Computed properties of Ti5WC2 (Pm)

This crystal was modelled from Nb3C (Pmmn) by replacing 83.3% of the Nb by Ti in an ordered pattern, then replacing Nb by W.

Method
We optimised the atoms and lattice with plane-wave PBEsol in GPAW, keeping the symmetry. We then ran r2SCAN (VASP) on the result. For comparison we relaxed it with the machine-learned potential PET-OMat-S.

Computing times, on virtual CPUs of a shared Intel Xeon server
Method | k-points | One run
PBEsol (GPAW) | 9×5×13 | 3.6 min on 8 CPUs
r2SCAN (VASP) | 9×5×13 | not given
rMS-RPBEl (VASP) | 9×5×13 | not given
PET-OMat-S | n/a | under 1 s on 1 CPU
One run is the wall time to compute the 8-atom cell from scratch, at fixed geometry with those k-points, plus any analysis of its bands, orbitals and charges, which differs between methods.

The formation energy's elemental references include diamond-cubic C. The density of states is a broadened average over interpolated bands, and can be 20% or more from the value at the Fermi level itself.

Structure
The crystal is monoclinic (Pm). Its primitive cell in extended XYZ format, in Å:
8
Lattice="4.2831 0 0 0 8.6723 -0.3626 0 -0.1247 2.9893" pbc="T T T"
C 0 4.233 2.27
C 2.142 8.646 0.196
Ti 0 8.533 0.061
Ti 2.142 4.341 2.351
Ti 0 2.895 0.726
Ti 2.142 1.311 2.08
Ti 0 5.749 0.831
W 2.142 7.153 1.629

Properties
Property | Method and value
Formation energy (eV/atom) | PBEsol gives −0.418, PET-OMat-S gives −0.410
Volume per atom (Å³) | PBEsol gives 13.86, PET-OMat-S gives 14.22
Bulk modulus (GPa) | PET-OMat-S gives 145
Density of states at E_F (states/eV per atom) | PBEsol gives 0.77, r2SCAN gives 0.70

It has no band gap in PBEsol, and the states at the Fermi level are mainly Ti d.

Stability
At 0 K, PET-OMat-S finds no imaginary vibration in a supercell of 64 atoms.